Relaxed structures: Hf2ZrS4Se2

In Hf2ZrS4Se2, every Hf atom was replaced by Ti or Sn. Each began in the structure of Hf2ZrS4Se2, and the atoms and the lattice relaxed within its symmetry.

Hf2ZrS4Se2 (P3m1), relaxed in LDA (VASP):
{"group": "P3m1", "cell": {"a": 3.607, "c": 17.351}, "sites": [["Hf", "1a", 0, 0, 0.0019], ["Hf", "1a", 0, 0, 0.6634], ["S", "1b", "1/3", "2/3", 0.0838], ["S", "1c", "2/3", "1/3", 0.2442], ["S", "1c", "2/3", "1/3", 0.5829], ["S", "1c", "2/3", "1/3", 0.9199], ["Se", "1b", "1/3", "2/3", 0.4213], ["Se", "1b", "1/3", "2/3", 0.7567], ["Zr", "1a", 0, 0, 0.3261]]}

Hf2ZrS4Se2 (P3m1), relaxed in optPBE-vdW (VASP):
{"group": "P3m1", "cell": {"a": 3.708, "c": 18.371}, "sites": [["Hf", "1a", 0, 0, 0.0023], ["Hf", "1a", 0, 0, 0.6635], ["S", "1b", "1/3", "2/3", 0.08], ["S", "1c", "2/3", "1/3", 0.2482], ["S", "1c", "2/3", "1/3", 0.5872], ["S", "1c", "2/3", "1/3", 0.9246], ["Se", "1b", "1/3", "2/3", 0.4162], ["Se", "1b", "1/3", "2/3", 0.7525], ["Zr", "1a", 0, 0, 0.3255]]}

Hf2ZrS4Se2 (P3m1), relaxed in r2SCAN+rVV10 (VASP):
{"group": "P3m1", "cell": {"a": 3.68, "c": 17.954}, "sites": [["Hf", "1a", 0, 0, 0.0021], ["Hf", "1a", 0, 0, 0.6638], ["S", "1b", "1/3", "2/3", 0.0806], ["S", "1c", "2/3", "1/3", 0.2471], ["S", "1c", "2/3", "1/3", 0.5865], ["S", "1c", "2/3", "1/3", 0.9235], ["Se", "1b", "1/3", "2/3", 0.4173], ["Se", "1b", "1/3", "2/3", 0.7532], ["Zr", "1a", 0, 0, 0.3259]]}

Hf2ZrS4Se2 (P3m1), relaxed in HSE06+D3(BJ) (VASP):
{"group": "P3m1", "cell": {"a": 3.627, "c": 17.271}, "sites": [["Hf", "1a", 0, 0, 0.0022], ["Hf", "1a", 0, 0, 0.6634], ["S", "1b", "1/3", "2/3", 0.0842], ["S", "1c", "2/3", "1/3", 0.2441], ["S", "1c", "2/3", "1/3", 0.5825], ["S", "1c", "2/3", "1/3", 0.9201], ["Se", "1b", "1/3", "2/3", 0.421], ["Se", "1b", "1/3", "2/3", 0.7565], ["Zr", "1a", 0, 0, 0.3262]]}

Hf2ZrS4Se2 (P3m1), relaxed in vdW-DF-cx (SIESTA):
{"group": "P3m1", "cell": {"a": 3.646, "c": 17.557}, "sites": [["Hf", "1a", 0, 0, 0.0019], ["Hf", "1a", 0, 0, 0.6638], ["S", "1b", "1/3", "2/3", 0.0837], ["S", "1c", "2/3", "1/3", 0.244], ["S", "1c", "2/3", "1/3", 0.5835], ["S", "1c", "2/3", "1/3", 0.9202], ["Se", "1b", "1/3", "2/3", 0.4204], ["Se", "1b", "1/3", "2/3", 0.7569], ["Zr", "1a", 0, 0, 0.3255]]}

Ti2ZrS4Se2 (P3m1), relaxed in r2SCAN+D3(BJ) (our DFT code):
{"group": "P3m1", "cell": {"a": 3.544, "c": 17.549}, "sites": [["S", "1b", "1/3", "2/3", 0.0765], ["S", "1c", "2/3", "1/3", 0.2421], ["S", "1c", "2/3", "1/3", 0.5911], ["S", "1c", "2/3", "1/3", 0.9228], ["Se", "1b", "1/3", "2/3", 0.4226], ["Se", "1b", "1/3", "2/3", 0.7541], ["Ti", "1a", 0, 0, 0.6652], ["Ti", "1a", 0, 0, 0.9996], ["Zr", "1a", 0, 0, 0.326]]}

Ti2ZrS4Se2 (P3m1), relaxed in rVV10 (our DFT code):
{"group": "P3m1", "cell": {"a": 3.576, "c": 17.637}, "sites": [["S", "1b", "1/3", "2/3", 0.0775], ["S", "1c", "2/3", "1/3", 0.2408], ["S", "1c", "2/3", "1/3", 0.5904], ["S", "1c", "2/3", "1/3", 0.9223], ["Se", "1b", "1/3", "2/3", 0.4236], ["Se", "1b", "1/3", "2/3", 0.7558], ["Ti", "1a", 0, 0, 0.6646], ["Ti", "1a", 0, 0, 0.9999], ["Zr", "1a", 0, 0, 0.3251]]}

Ti2ZrS4Se2 (P3m1), relaxed in LDA (VASP):
{"group": "P3m1", "cell": {"a": 3.452, "c": 16.858}, "sites": [["S", "1b", "1/3", "2/3", 0.0799], ["S", "1c", "2/3", "1/3", 0.2365], ["S", "1c", "2/3", "1/3", 0.5876], ["S", "1c", "2/3", "1/3", 0.9175], ["Se", "1b", "1/3", "2/3", 0.4282], ["Se", "1b", "1/3", "2/3", 0.7597], ["Ti", "1a", 0, 0, 0.666], ["Ti", "1a", 0, 0, 0.999], ["Zr", "1a", 0, 0, 0.3257]]}

Ti2ZrS4Se2 (P3m1), relaxed in optPBE-vdW (VASP):
{"group": "P3m1", "cell": {"a": 3.569, "c": 18.074}, "sites": [["S", "1b", "1/3", "2/3", 0.0759], ["S", "1c", "2/3", "1/3", 0.2433], ["S", "1c", "2/3", "1/3", 0.592], ["S", "1c", "2/3", "1/3", 0.9244], ["Se", "1b", "1/3", "2/3", 0.4211], ["Se", "1b", "1/3", "2/3", 0.7532], ["Ti", "1a", 0, 0, 0.0001], ["Ti", "1a", 0, 0, 0.6646], ["Zr", "1a", 0, 0, 0.3255]]}

Ti2ZrS4Se2 (P3m1), relaxed in HSE06+D3(BJ) (VASP):
{"group": "P3m1", "cell": {"a": 3.485, "c": 16.891}, "sites": [["S", "1b", "1/3", "2/3", 0.0794], ["S", "1c", "2/3", "1/3", 0.2386], ["S", "1c", "2/3", "1/3", 0.5876], ["S", "1c", "2/3", "1/3", 0.9194], ["Se", "1b", "1/3", "2/3", 0.4268], ["Se", "1b", "1/3", "2/3", 0.757], ["Ti", "1a", 0, 0, 0.6652], ["Ti", "1a", 0, 0, 0.9995], ["Zr", "1a", 0, 0, 0.3265]]}

Ti2ZrS4Se2 (P3m1), relaxed in vdW-DF-cx (SIESTA):
{"group": "P3m1", "cell": {"a": 3.504, "c": 17.252}, "sites": [["S", "1b", "1/3", "2/3", 0.0796], ["S", "1c", "2/3", "1/3", 0.2383], ["S", "1c", "2/3", "1/3", 0.588], ["S", "1c", "2/3", "1/3", 0.9194], ["Se", "1b", "1/3", "2/3", 0.4262], ["Se", "1b", "1/3", "2/3", 0.7583], ["Ti", "1a", 0, 0, 0.6652], ["Ti", "1a", 0, 0, 0.9995], ["Zr", "1a", 0, 0, 0.3254]]}

Sn2ZrS4Se2 (P3m1), relaxed in r2SCAN+D3(BJ) (our DFT code):
{"group": "P3m1", "cell": {"a": 3.71, "c": 18.017}, "sites": [["S", "1b", "1/3", "2/3", 0.0837], ["S", "1c", "2/3", "1/3", 0.2487], ["S", "1c", "2/3", "1/3", 0.5826], ["S", "1c", "2/3", "1/3", 0.9234], ["Se", "1b", "1/3", "2/3", 0.4164], ["Se", "1b", "1/3", "2/3", 0.7522], ["Sn", "1a", 0, 0, 0.0036], ["Sn", "1a", 0, 0, 0.6632], ["Zr", "1a", 0, 0, 0.3263]]}

Sn2ZrS4Se2 (P3m1), relaxed in rVV10 (our DFT code):
{"group": "P3m1", "cell": {"a": 3.779, "c": 17.801}, "sites": [["S", "1b", "1/3", "2/3", 0.0857], ["S", "1c", "2/3", "1/3", 0.2476], ["S", "1c", "2/3", "1/3", 0.5801], ["S", "1c", "2/3", "1/3", 0.9196], ["Se", "1b", "1/3", "2/3", 0.4183], ["Se", "1b", "1/3", "2/3", 0.7562], ["Sn", "1a", 0, 0, 0.0029], ["Sn", "1a", 0, 0, 0.6637], ["Zr", "1a", 0, 0, 0.3258]]}

Sn2ZrS4Se2 (P3m1), relaxed in LDA (VASP):
{"group": "P3m1", "cell": {"a": 3.671, "c": 17.305}, "sites": [["S", "1b", "1/3", "2/3", 0.0872], ["S", "1c", "2/3", "1/3", 0.2465], ["S", "1c", "2/3", "1/3", 0.5779], ["S", "1c", "2/3", "1/3", 0.9185], ["Se", "1b", "1/3", "2/3", 0.4208], ["Se", "1b", "1/3", "2/3", 0.7564], ["Sn", "1a", 0, 0, 0.003], ["Sn", "1a", 0, 0, 0.6628], ["Zr", "1a", 0, 0, 0.3268]]}

Sn2ZrS4Se2 (P3m1), relaxed in optPBE-vdW (VASP):
{"group": "P3m1", "cell": {"a": 3.763, "c": 18.404}, "sites": [["S", "1b", "1/3", "2/3", 0.0836], ["S", "1c", "2/3", "1/3", 0.2502], ["S", "1c", "2/3", "1/3", 0.5825], ["S", "1c", "2/3", "1/3", 0.9234], ["Se", "1b", "1/3", "2/3", 0.4152], ["Se", "1b", "1/3", "2/3", 0.7523], ["Sn", "1a", 0, 0, 0.0036], ["Sn", "1a", 0, 0, 0.6631], ["Zr", "1a", 0, 0, 0.326]]}

Sn2ZrS4Se2 (P3m1), relaxed in r2SCAN+rVV10 (VASP):
{"group": "P3m1", "cell": {"a": 3.71, "c": 18.046}, "sites": [["S", "1b", "1/3", "2/3", 0.0836], ["S", "1c", "2/3", "1/3", 0.2485], ["S", "1c", "2/3", "1/3", 0.5827], ["S", "1c", "2/3", "1/3", 0.9233], ["Se", "1b", "1/3", "2/3", 0.4164], ["Se", "1b", "1/3", "2/3", 0.7523], ["Sn", "1a", 0, 0, 0.0036], ["Sn", "1a", 0, 0, 0.6633], ["Zr", "1a", 0, 0, 0.3262]]}

Sn2ZrS4Se2 (P3m1), relaxed in HSE06+D3(BJ) (VASP):
{"group": "P3m1", "cell": {"a": 3.664, "c": 17.329}, "sites": [["S", "1b", "1/3", "2/3", 0.086], ["S", "1c", "2/3", "1/3", 0.2456], ["S", "1c", "2/3", "1/3", 0.5798], ["S", "1c", "2/3", "1/3", 0.9205], ["Se", "1b", "1/3", "2/3", 0.4202], ["Se", "1b", "1/3", "2/3", 0.755], ["Sn", "1a", 0, 0, 0.0034], ["Sn", "1a", 0, 0, 0.663], ["Zr", "1a", 0, 0, 0.3266]]}

Sn2ZrS4Se2 (P3m1), relaxed in vdW-DF-cx (SIESTA):
{"group": "P3m1", "cell": {"a": 3.725, "c": 17.448}, "sites": [["S", "1b", "1/3", "2/3", 0.088], ["S", "1c", "2/3", "1/3", 0.2466], ["S", "1c", "2/3", "1/3", 0.5777], ["S", "1c", "2/3", "1/3", 0.9169], ["Se", "1b", "1/3", "2/3", 0.4201], ["Se", "1b", "1/3", "2/3", 0.7582], ["Sn", "1a", 0, 0, 0.0025], ["Sn", "1a", 0, 0, 0.6636], ["Zr", "1a", 0, 0, 0.3264]]}

Ti2ZrS4Se2 (P3m1), held on the lattice of Hf2ZrS4Se2, relaxed in r2SCAN+D3(BJ) (our DFT code):
{"group": "P3m1", "cell": {"a": 3.683, "c": 17.941}, "sites": [["S", "1b", "1/3", "2/3", 0.071], ["S", "1c", "2/3", "1/3", 0.2475], ["S", "1c", "2/3", "1/3", 0.5964], ["S", "1c", "2/3", "1/3", 0.927], ["Se", "1b", "1/3", "2/3", 0.4178], ["Se", "1b", "1/3", "2/3", 0.7499], ["Ti", "1a", 0, 0, 0.6652], ["Ti", "1a", 0, 0, 0.9989], ["Zr", "1a", 0, 0, 0.3263]]}

Ti2ZrS4Se2 (P3m1), held on the lattice of Hf2ZrS4Se2, relaxed in rVV10 (our DFT code):
{"group": "P3m1", "cell": {"a": 3.721, "c": 17.893}, "sites": [["S", "1b", "1/3", "2/3", 0.0723], ["S", "1c", "2/3", "1/3", 0.2459], ["S", "1c", "2/3", "1/3", 0.5954], ["S", "1c", "2/3", "1/3", 0.9259], ["Se", "1b", "1/3", "2/3", 0.4193], ["Se", "1b", "1/3", "2/3", 0.7521], ["Ti", "1a", 0, 0, 0.6646], ["Ti", "1a", 0, 0, 0.9991], ["Zr", "1a", 0, 0, 0.3254]]}

Ti2ZrS4Se2 (P3m1), held on the lattice of Hf2ZrS4Se2, relaxed in LDA (VASP):
{"group": "P3m1", "cell": {"a": 3.61, "c": 17.339}, "sites": [["S", "1b", "1/3", "2/3", 0.0721], ["S", "1c", "2/3", "1/3", 0.2445], ["S", "1c", "2/3", "1/3", 0.5946], ["S", "1c", "2/3", "1/3", 0.9223], ["Se", "1b", "1/3", "2/3", 0.4224], ["Se", "1b", "1/3", "2/3", 0.7544], ["Ti", "1a", 0, 0, 0.6658], ["Ti", "1a", 0, 0, 0.9973], ["Zr", "1a", 0, 0, 0.3265]]}

Ti2ZrS4Se2 (P3m1), held on the lattice of Hf2ZrS4Se2, relaxed in optPBE-vdW (VASP):
{"group": "P3m1", "cell": {"a": 3.71, "c": 18.366}, "sites": [["S", "1b", "1/3", "2/3", 0.0707], ["S", "1c", "2/3", "1/3", 0.2484], ["S", "1c", "2/3", "1/3", 0.5969], ["S", "1c", "2/3", "1/3", 0.928], ["Se", "1b", "1/3", "2/3", 0.4169], ["Se", "1b", "1/3", "2/3", 0.7493], ["Ti", "1a", 0, 0, 0.6645], ["Ti", "1a", 0, 0, 0.9993], ["Zr", "1a", 0, 0, 0.3259]]}

Ti2ZrS4Se2 (P3m1), held on the lattice of Hf2ZrS4Se2, relaxed in HSE06+D3(BJ) (VASP):
{"group": "P3m1", "cell": {"a": 3.627, "c": 17.278}, "sites": [["S", "1b", "1/3", "2/3", 0.0744], ["S", "1c", "2/3", "1/3", 0.2443], ["S", "1c", "2/3", "1/3", 0.5922], ["S", "1c", "2/3", "1/3", 0.9241], ["Se", "1b", "1/3", "2/3", 0.4221], ["Se", "1b", "1/3", "2/3", 0.7521], ["Ti", "1a", 0, 0, 0.6646], ["Ti", "1a", 0, 0, 0.9992], ["Zr", "1a", 0, 0, 0.3268]]}

Ti2ZrS4Se2 (P3m1), held on the lattice of Hf2ZrS4Se2, relaxed in vdW-DF-cx (SIESTA):
{"group": "P3m1", "cell": {"a": 3.648, "c": 17.55}, "sites": [["S", "1b", "1/3", "2/3", 0.0742], ["S", "1c", "2/3", "1/3", 0.244], ["S", "1c", "2/3", "1/3", 0.5934], ["S", "1c", "2/3", "1/3", 0.9233], ["Se", "1b", "1/3", "2/3", 0.4213], ["Se", "1b", "1/3", "2/3", 0.7542], ["Ti", "1a", 0, 0, 0.6653], ["Ti", "1a", 0, 0, 0.9987], ["Zr", "1a", 0, 0, 0.3257]]}
